Relaxed structures: LiAg3

Films of LiAg3 with (100) faces were cut to different thicknesses. Each has the bulk's composition, and bare surfaces. The in-plane lattice was held at the bulk's, and all atoms relaxed.

The (100) surface of LiAg3 (I4/mmm), 3.9 Å film, relaxed in LDA (VASP):
8
Lattice="7.9299 0 0 0 3.933 0 0 0 14.9649" pbc="T T F"
Li 3.965 1.967 6.311
Ag 1.819 0 6.565
Ag 6.111 0 6.565
Ag 0 1.967 6.703
Ag 3.965 0 8.262
Ag 2.146 1.967 8.4
Ag 5.784 1.967 8.4
Li 0 0 8.654

The (100) surface of LiAg3 (I4/mmm), 5.9 Å film, relaxed in LDA (VASP):
12
Lattice="7.9299 0 0 0 3.933 0 0 0 16.9297" pbc="T T F"
Li 3.965 1.967 6.431
Ag 0 1.967 6.496
Ag 1.903 0 6.569
Ag 6.027 0 6.569
Li 0 0 8.465
Ag 3.965 0 8.465
Ag 2.017 1.967 8.465
Ag 5.913 1.967 8.465
Ag 1.903 0 10.361
Ag 6.027 0 10.361
Ag 0 1.967 10.434
Li 3.965 1.967 10.498

The (100) surface of LiAg3 (I4/mmm), 7.9 Å film, relaxed in LDA (VASP):
16
Lattice="7.9299 0 0 0 3.933 0 0 0 18.8946" pbc="T T F"
Ag 0 1.967 6.488
Li 3.965 1.967 6.451
Ag 1.868 0 6.592
Ag 6.062 0 6.592
Ag 3.965 0 8.398
Li 0 0 8.506
Ag 1.997 1.967 8.471
Ag 5.933 1.967 8.471
Ag 1.968 0 10.424
Ag 5.962 0 10.424
Li 3.965 1.967 10.388
Ag 0 1.967 10.496
Ag 2.097 1.967 12.303
Ag 5.833 1.967 12.303
Li 0 0 12.444
Ag 3.965 0 12.406
